Magnetic moments of La2YCr2Pb7 (Cmmm)

The starting structure is that of La3Co2Sn7 (Cmmm), with Co replaced by Cr, Sn replaced by Pb, and the La on one of its sites replaced by Y.

Method
VASP relaxed the atoms and the lattice in PBE, with PBE PAW potentials (Cr_pv, Y_sv, La, Pb_d), a 520 eV cutoff, Gaussian smearing of 0.1 eV and 5×6×5 k-points along the computed cell's own vectors. The spins are collinear and spin–orbit coupling is left out, so no moment has an orbital part. An atom's moment is the part within a sphere round it, so the atoms' moments needn't add up to the cell's. In a test, such moments on V to Ni lay typically 0.2 to 0.4 μB from measured ordered moments. In a test, a search of spin orders like the one below ended with antiparallel spins for three in four known antiferromagnets, and with parallel ones for seven in eight ferromagnets.

Computing times, on virtual CPUs of a shared Intel Xeon server
Method | k-points | Work | Runs | Total CPU time
PBE (VASP) | 5×6×5 | 1 cell of 12 atoms, relaxed | 9 | 20 h
A total includes any relaxation, mostly from another method's geometry, and further runs for band edges, spin states, other properties or references, whose cells and meshes can differ.

A machine-learned potential finds that the relaxed structure, once disturbed, distorts and gains about 7 meV per atom or more. The PBE formation energy is against the pure elements, each relaxed by the same method, and has no fitted corrections. In a test on known compounds, such values lay typically 0.05 eV per atom from measured enthalpies, and over 0.18 in one case of ten. It doesn't show whether the crystal is stable against other compounds.

Structure
The crystal is orthorhombic, Cmmm (No. 65), with a = 4.897 Å, b = 29.413 Å, c = 4.797 Å. These and the sites are of the conventional cell, and the computed one has 12 atoms.

Element | Site | Position | Spin moment in PBE (μB)
Cr | 4j | 0, 0.1291, 1/2 | 3.42
Y | 2d | 0, 0, 1/2 | −0.16
La | 4i | 0, 0.3175, 0 | 0.02
Pb | 4j | 0, 0.2202, 1/2 | −0.02
Pb | 4i | 0, 0.0825, 0 | −0.03
Pb | 2b | 0, 1/2, 0 | 0.03
Pb | 4j | 0, 0.4163, 1/2 | −0.02

Results
Property | Method and value
Net spin moment of the 12-atom cell | PBE gives 7.38 μB
Formation energy | PBE gives −0.089 eV/atom
Volume | PBE gives 28.79 Å³ per atom

In PBE the state given has parallel spins, and no gap or one of under 0.1 eV. Its spins started with sizes of 3 μB on Cr. The crystal was first relaxed from a start with parallel spins, and two other patterns of signs were then tried at that geometry. The first state is the one given. The nearest other had antiparallel spins that cancel, and lay 7 meV per atom of Cr above it. So small a difference leaves the true order open. The relaxation kept the symmetry of the atoms and their starting spins. Any distortions of under 0.02 Å were then averaged out.